Relaxed structures: Cs4CdNi3F12

In Cs4CdNi3F12, one Ni atom in 6 (site 1 of 2) was replaced by Al, Fe or Pt. All runs used one cell of 40 atoms, in which the atoms and the lattice relaxed.

Cs4CdNi3F12 (R-3m), spin-polarized, relaxed in r2SCAN+rVV10:
{"group": "R-3m", "cell": {"a": 6.15, "c": 29.787}, "sites": [["Cd", "3a", 0, 0, 0], ["Cs", "6c", 0, 0, 0.1299], ["Cs", "6c", 0, 0, 0.2861], ["F", "18h", 0.0153, 0.5077, 0.2915], ["F", "18h", 0.048, 0.524, 0.123], ["Ni", "3b", 0, 0, 0.5], ["Ni", "6c", 0, 0, 0.4105]]}

Cs4CdNi3F12 (R-3m), spin-polarized, relaxed in HSE06:
{"group": "R-3m", "cell": {"a": 6.257, "c": 30.194}, "sites": [["Cd", "3a", 0, 0, 0], ["Cs", "6c", 0, 0, 0.13], ["Cs", "6c", 0, 0, 0.2855], ["F", "18h", 0.0156, 0.5078, 0.2918], ["F", "18h", 0.054, 0.527, 0.1228], ["Ni", "3b", 0, 0, 0.5], ["Ni", "6c", 0, 0, 0.41]]}

Al substituting for Ni (site 1 of 2) in Cs4CdNi3F12 (R-3m), 1 in 6, spin-polarized, relaxed in r2SCAN:
{"group": "R-3m", "cell": {"a": 6.237, "c": 59.991}, "sites": [["Al", "3a", 0, 0, 0], ["Cd", "6c", 0, 0, 0.2494], ["Cs", "6c", 0, 0, 0.1075], ["Cs", "6c", 0, 0, 0.1848], ["Cs", "6c", 0, 0, 0.3129], ["Cs", "6c", 0, 0, 0.3936], ["F", "18h", 0.0088, 0.5044, 0.6048], ["F", "18h", 0.0187, 0.5094, 0.1039], ["F", "18h", 0.0505, 0.5252, 0.1884], ["F", "18h", 0.0652, 0.5326, 0.6849], ["Ni", "3b", 0, 0, 0.5], ["Ni", "6c", 0, 0, 0.0459], ["Ni", "6c", 0, 0, 0.4553]]}

Al substituting for Ni (site 1 of 2) in Cs4CdNi3F12 (R-3m), 1 in 6, spin-polarized, relaxed in PBEsol:
{"group": "R-3m", "cell": {"a": 6.19, "c": 59.903}, "sites": [["Al", "3b", 0, 0, 0.5], ["Cd", "6c", 0, 0, 0.2506], ["Cs", "6c", 0, 0, 0.1058], ["Cs", "6c", 0, 0, 0.1874], ["Cs", "6c", 0, 0, 0.3151], ["Cs", "6c", 0, 0, 0.3925], ["F", "18h", 0.0087, 0.5044, 0.1049], ["F", "18h", 0.0179, 0.5089, 0.604], ["F", "18h", 0.0486, 0.5243, 0.6884], ["F", "18h", 0.0617, 0.5309, 0.185], ["Ni", "3a", 0, 0, 0], ["Ni", "6c", 0, 0, 0.0445], ["Ni", "6c", 0, 0, 0.4545]]}

Al substituting for Ni (site 1 of 2) in Cs4CdNi3F12 (R-3m), 1 in 6, spin-polarized, relaxed in r2SCAN+rVV10:
{"group": "R-3m", "cell": {"a": 6.185, "c": 59.641}, "sites": [["Al", "3a", 0, 0, 0], ["Cd", "6c", 0, 0, 0.2493], ["Cs", "6c", 0, 0, 0.1074], ["Cs", "6c", 0, 0, 0.1849], ["Cs", "6c", 0, 0, 0.3129], ["Cs", "6c", 0, 0, 0.3935], ["F", "18h", 0.008, 0.504, 0.6049], ["F", "18h", 0.0188, 0.5094, 0.104], ["F", "18h", 0.0475, 0.5237, 0.1883], ["F", "18h", 0.0625, 0.5313, 0.685], ["Ni", "3b", 0, 0, 0.5], ["Ni", "6c", 0, 0, 0.0458], ["Ni", "6c", 0, 0, 0.4554]]}

Fe substituting for Ni (site 1 of 2) in Cs4CdNi3F12 (R-3m), 1 in 6, spin-polarized, relaxed in r2SCAN:
{"group": "R-3m", "cell": {"a": 6.205, "c": 60.172}, "sites": [["Cd", "6c", 0, 0, 0.2504], ["Cs", "6c", 0, 0, 0.1064], ["Cs", "6c", 0, 0, 0.1858], ["Cs", "6c", 0, 0, 0.315], ["Cs", "6c", 0, 0, 0.3927], ["F", "18h", 0.0148, 0.5074, 0.1038], ["F", "18h", 0.0155, 0.5077, 0.6045], ["F", "18h", 0.0476, 0.5238, 0.1892], ["F", "18h", 0.051, 0.5255, 0.6885], ["Fe", "3b", 0, 0, 0.5], ["Ni", "3a", 0, 0, 0], ["Ni", "6c", 0, 0, 0.0446], ["Ni", "6c", 0, 0, 0.4546]]}

Fe substituting for Ni (site 1 of 2) in Cs4CdNi3F12 (R-3m), 1 in 6, spin-polarized, relaxed in PBEsol:
{"group": "R-3m", "cell": {"a": 6.174, "c": 59.872}, "sites": [["Cd", "6c", 0, 0, 0.2497], ["Cs", "6c", 0, 0, 0.107], ["Cs", "6c", 0, 0, 0.1851], ["Cs", "6c", 0, 0, 0.3134], ["Cs", "6c", 0, 0, 0.3938], ["F", "18h", 0.0134, 0.5067, 0.6044], ["F", "18h", 0.0158, 0.5079, 0.1043], ["F", "18h", 0.0448, 0.5224, 0.6882], ["F", "18h", 0.0495, 0.5247, 0.1885], ["Fe", "3a", 0, 0, 0], ["Ni", "3b", 0, 0, 0.5], ["Ni", "6c", 0, 0, 0.0449], ["Ni", "6c", 0, 0, 0.4555]]}

Fe substituting for Ni (site 1 of 2) in Cs4CdNi3F12 (R-3m), 1 in 6, spin-polarized, relaxed in r2SCAN+rVV10:
{"group": "R-3m", "cell": {"a": 6.154, "c": 59.837}, "sites": [["Cd", "6c", 0, 0, 0.2496], ["Cs", "6c", 0, 0, 0.1072], ["Cs", "6c", 0, 0, 0.185], ["Cs", "6c", 0, 0, 0.3142], ["Cs", "6c", 0, 0, 0.3937], ["F", "18h", 0.0147, 0.5073, 0.6039], ["F", "18h", 0.0152, 0.5076, 0.1045], ["F", "18h", 0.0445, 0.5222, 0.6892], ["F", "18h", 0.048, 0.524, 0.1884], ["Fe", "3a", 0, 0, 0], ["Ni", "3b", 0, 0, 0.5], ["Ni", "6c", 0, 0, 0.0453], ["Ni", "6c", 0, 0, 0.4555]]}

Pt substituting for Ni (site 1 of 2) in Cs4CdNi3F12 (R-3m), 1 in 6, spin-polarized, relaxed in r2SCAN:
{"group": "R-3m", "cell": {"a": 6.192, "c": 61.413}, "sites": [["Cd", "6c", 0, 0, 0.2519], ["Cs", "6c", 0, 0, 0.1042], ["Cs", "6c", 0, 0, 0.1874], ["Cs", "6c", 0, 0, 0.3153], ["Cs", "6c", 0, 0, 0.3916], ["F", "18h", 0.0146, 0.5073, 0.1019], ["F", "18h", 0.0152, 0.5076, 0.6057], ["F", "18h", 0.0452, 0.5226, 0.1926], ["F", "18h", 0.0506, 0.5253, 0.6881], ["Ni", "3a", 0, 0, 0], ["Ni", "6c", 0, 0, 0.0438], ["Ni", "6c", 0, 0, 0.4523], ["Pt", "3b", 0, 0, 0.5]]}

Pt substituting for Ni (site 1 of 2) in Cs4CdNi3F12 (R-3m), 1 in 6, spin-polarized, relaxed in r2SCAN+rVV10:
{"group": "R-3m", "cell": {"a": 6.14, "c": 61.028}, "sites": [["Cd", "6c", 0, 0, 0.2482], ["Cs", "6c", 0, 0, 0.1083], ["Cs", "6c", 0, 0, 0.1847], ["Cs", "6c", 0, 0, 0.313], ["Cs", "6c", 0, 0, 0.3959], ["F", "18h", 0.0142, 0.5071, 0.6021], ["F", "18h", 0.0148, 0.5074, 0.1057], ["F", "18h", 0.041, 0.5205, 0.6924], ["F", "18h", 0.0476, 0.5238, 0.188], ["Ni", "3b", 0, 0, 0.5], ["Ni", "6c", 0, 0, 0.0474], ["Ni", "6c", 0, 0, 0.4563], ["Pt", "3a", 0, 0, 0]]}
